Relaxed structures: Pt4PdNi3Si8

Biaxial strain was applied to Pt4PdNi3Si8 in the (001) plane. Positive strain is tensile. Indices refer to the conventional cell of the ordered crystal (Pm). The atoms and the rest of the lattice relaxed, so that the only stress is the imposed one.

Pt4PdNi3Si8 (Pm), relaxed in LDA (VASP):
{"group": "Pm", "cell": {"a": 5.393, "b": 3.455, "c": 11.611, "beta": 90.21}, "sites": [["Ni", "1b", 0.4948, 0.5, 0.1525], ["Ni", "1b", 0.9936, 0.5, 0.0983], ["Ni", "1b", 0.9959, 0.5, 0.5974], ["Pd", "1a", 0.4995, 0, 0.8473], ["Pt", "1a", 0.0006, 0, 0.9132], ["Pt", "1a", 0.0032, 0, 0.4052], ["Pt", "1a", 0.5016, 0, 0.3382], ["Pt", "1b", 0.4936, 0.5, 0.6518], ["Si", "1a", 0.1652, 0, 0.706], ["Si", "1a", 0.1841, 0, 0.1935], ["Si", "1a", 0.6803, 0, 0.0543], ["Si", "1a", 0.6946, 0, 0.5451], ["Si", "1b", 0.3145, 0.5, 0.4597], ["Si", "1b", 0.3216, 0.5, 0.9726], ["Si", "1b", 0.8248, 0.5, 0.2774], ["Si", "1b", 0.8321, 0.5, 0.7878]]}

Pt4PdNi3Si8 (Pm), -0.8% biaxial strain in the (001) plane, relaxed in LDA (VASP):
{"group": "Pm", "cell": {"a": 5.35, "b": 3.427, "c": 11.707, "beta": 90.22}, "sites": [["Ni", "1b", 0.494, 0.5, 0.1525], ["Ni", "1b", 0.9929, 0.5, 0.0982], ["Ni", "1b", 0.995, 0.5, 0.5974], ["Pd", "1a", 0.4996, 0, 0.8472], ["Pt", "1a", 0.0006, 0, 0.9132], ["Pt", "1a", 0.0033, 0, 0.4047], ["Pt", "1a", 0.5018, 0, 0.3384], ["Pt", "1b", 0.493, 0.5, 0.6519], ["Si", "1a", 0.1645, 0, 0.7067], ["Si", "1a", 0.1846, 0, 0.1939], ["Si", "1a", 0.6804, 0, 0.0538], ["Si", "1a", 0.6955, 0, 0.5445], ["Si", "1b", 0.3151, 0.5, 0.4608], ["Si", "1b", 0.3224, 0.5, 0.9734], ["Si", "1b", 0.8255, 0.5, 0.2763], ["Si", "1b", 0.8318, 0.5, 0.7872]]}

Pt4PdNi3Si8 (Pm), -1.6% biaxial strain in the (001) plane, relaxed in LDA (VASP):
{"group": "Pm", "cell": {"a": 5.307, "b": 3.4, "c": 11.812, "beta": 90.23}, "sites": [["Ni", "1b", 0.4932, 0.5, 0.1524], ["Ni", "1b", 0.9925, 0.5, 0.0982], ["Ni", "1b", 0.9943, 0.5, 0.5976], ["Pd", "1a", 0.4996, 0, 0.847], ["Pt", "1a", 0.0006, 0, 0.9134], ["Pt", "1a", 0.0033, 0, 0.4041], ["Pt", "1a", 0.5019, 0, 0.3386], ["Pt", "1b", 0.4926, 0.5, 0.6518], ["Si", "1a", 0.1637, 0, 0.7075], ["Si", "1a", 0.1852, 0, 0.1943], ["Si", "1a", 0.6806, 0, 0.0534], ["Si", "1a", 0.6964, 0, 0.5439], ["Si", "1b", 0.3155, 0.5, 0.4618], ["Si", "1b", 0.3231, 0.5, 0.9741], ["Si", "1b", 0.826, 0.5, 0.2752], ["Si", "1b", 0.8316, 0.5, 0.7867]]}

Pt4PdNi3Si8 (Pm), -2.4% biaxial strain in the (001) plane, relaxed in LDA (VASP):
{"group": "Pm", "cell": {"a": 5.264, "b": 3.372, "c": 11.924, "beta": 90.24}, "sites": [["Ni", "1b", 0.4925, 0.5, 0.1521], ["Ni", "1b", 0.9921, 0.5, 0.0983], ["Ni", "1b", 0.9938, 0.5, 0.5981], ["Pd", "1a", 0.4994, 0, 0.8468], ["Pt", "1a", 0.0004, 0, 0.9135], ["Pt", "1a", 0.0034, 0, 0.4034], ["Pt", "1a", 0.5022, 0, 0.3388], ["Pt", "1b", 0.4924, 0.5, 0.6516], ["Si", "1a", 0.163, 0, 0.7084], ["Si", "1a", 0.1856, 0, 0.1949], ["Si", "1a", 0.6807, 0, 0.0529], ["Si", "1a", 0.6978, 0, 0.5432], ["Si", "1b", 0.3157, 0.5, 0.4628], ["Si", "1b", 0.3236, 0.5, 0.9748], ["Si", "1b", 0.8262, 0.5, 0.2741], ["Si", "1b", 0.8311, 0.5, 0.7863]]}

Pt4PdNi3Si8 (Pm), -2.4% biaxial strain in the (001) plane, other dimensions held, relaxed in LDA (VASP):
{"group": "Pm", "cell": {"a": 5.264, "b": 3.372, "c": 11.611, "beta": 90.2}, "sites": [["Ni", "1b", 0.4917, 0.5, 0.1537], ["Ni", "1b", 0.9909, 0.5, 0.0969], ["Ni", "1b", 0.9924, 0.5, 0.5962], ["Pd", "1a", 0.5014, 0, 0.8471], ["Pt", "1a", 0.0024, 0, 0.914], ["Pt", "1a", 0.0055, 0, 0.4048], ["Pt", "1a", 0.5042, 0, 0.3378], ["Pt", "1b", 0.4901, 0.5, 0.6531], ["Si", "1a", 0.1607, 0, 0.707], ["Si", "1a", 0.1828, 0, 0.1935], ["Si", "1a", 0.6786, 0, 0.0544], ["Si", "1a", 0.6937, 0, 0.544], ["Si", "1b", 0.318, 0.5, 0.4615], ["Si", "1b", 0.3259, 0.5, 0.9742], ["Si", "1b", 0.8286, 0.5, 0.2751], ["Si", "1b", 0.8333, 0.5, 0.7867]]}
